Computed properties of CoCuNiSi3 (R3m)

This crystal was derived from CoPtNiSi3 (R3m; itself made from NiSi2 by substitution) by replacing Pt by Cu.

How was it computed?
Structure relaxed by r2SCAN in the program VASP. Relaxed separately: PBEsol (VASP) and the machine-learned potential PET-OMat-S.

Computing times, on virtual CPUs of a shared AMD EPYC server
Method | k-points | One run
r2SCAN (VASP) | 10×10×10 | not given
r2SCAN (GPAW) | 10×10×10 | 12 min on 8 CPUs
PBEsol (VASP) | 10×10×10 | not given
v2-sregTM (VASP) | 10×10×10 | not given
MS2 (VASP) | 10×10×10 | not given
PET-OMat-S | n/a | under 1 s on 1 CPU
One run is the wall time to compute the 6-atom cell from scratch, at fixed geometry with those k-points, plus any analysis of its bands, orbitals and charges, which differs between methods.

The properties listed below are for a state with no moment on Co or Ni. The density of states is a broadened average over interpolated bands, and can be 20% or more from the value at the Fermi level itself. The k-mesh alone can make changes of about 3% in the density of states, so its trend here is hardly resolved.

Where are the atoms?
The crystal is trigonal (R3m). Its primitive cell in JSON:
{"lattice_angstrom": [[1.886, 3.2667, 0.0], [-1.886, 3.2667, 0.0], [0.0, -2.1778, 6.2617]], "species": ["Si", "Si", "Si", "Co", "Ni", "Cu"], "fractional": [[0.3787, 0.3787, 0.136], [0.8716, 0.8716, 0.6149], [0.6255, 0.6255, 0.8764], [0.5057, 0.5057, 0.517], [0.9963, 0.9963, 0.9889], [0.1222, 0.1222, 0.3667]]}

What does the calculation predict?
Method | Formation energy (eV/atom) | Volume per atom (Å³) | Bulk modulus (GPa) | Density of states within 0.4 eV of E_F (states/eV per atom)
r2SCAN | −0.214 | 12.86 | n/a | 0.44
PBEsol | −0.330 | 12.81 | n/a | 0.46
PET-OMat-S | −0.255 | 13.18 | 150 | n/a

It has no band gap in r2SCAN.

What is known of its stability?
At 0 K, PET-OMat-S finds no imaginary vibration in a supercell of 48 atoms.